Zr6GaP2 (P-62m)

Zr6GaP2 was built from Zr6SiSb2 (P-62m) by replacing Sb by P, then replacing Si by Ga.

Structure relaxed by r2SCAN in our DFT code. Relaxed separately: the hybrid HSE06 (our DFT code), PBEsol (Quantum ESPRESSO) and the machine-learned potential SevenNet-0.

Computing times, on virtual CPUs of a shared Intel Xeon server
Method | k-points | One run
r2SCAN (our DFT code) | 6×6×9 | 1.7 min on 1 CPU
r2SCAN (VASP) | 6×6×9 | not given
PBEsol (Quantum ESPRESSO) | 6×6×9 | not given
r2SCAN+SOC (our DFT code) | 6×6×9 | 3.8 min on 2 CPUs
HSE06 (our DFT code) | 6×6×9 | 3.5 min on 8 CPUs
SevenNet-0 | n/a | under 1 s on 1 CPU
One run is the wall time to compute the 9-atom cell from scratch, at fixed geometry with those k-points, plus any analysis of its bands, orbitals and charges, which differs between methods.

The formation energy's elemental references include orthorhombic P. HSE06 tends to make a metal's bands too wide and its moments too large, so a GGA is often nearer to measurement. The density of states is a broadened average over interpolated bands, and can be 20% or more from the value at the Fermi level itself. A review of the runs doubts the density of states, as the average over energy may be far from the value at the Fermi level itself, and can even change the other way.

Property | Method and value
Formation energy (eV/atom) | r2SCAN gives −0.956, HSE06 gives −0.974, PBEsol gives −0.922, SevenNet-0 gives −0.831
Volume per atom (Å³) | r2SCAN gives 19.36, HSE06 gives 19.17, PBEsol gives 18.77, SevenNet-0 gives 19.49
Bulk modulus (GPa) | SevenNet-0 gives 133
Density of states at E_F (states/eV per atom) | r2SCAN gives 0.30, HSE06 gives 0.22, PBEsol gives 0.40

It has no band gap in r2SCAN, and the states at the Fermi level are mainly Zr d. It has none in HSE06 either.

At 0 K, SevenNet-0 finds no imaginary vibration in a supercell of 18 atoms.

The crystal is hexagonal (P-62m). Its primitive cell in POSCAR format:
Zr6GaP2
1.0
7.2624 0 0
-3.6312 6.2894 0
0 0 3.8149
Ga Zr P
1 6 2
Direct
0 0 0
0.4136 0 0
0.5864 0.5864 0
0 0.4136 0
0.742 0 0.5
0.258 0.258 0.5
0 0.742 0.5
0.3333 0.6667 0.5
0.6667 0.3333 0.5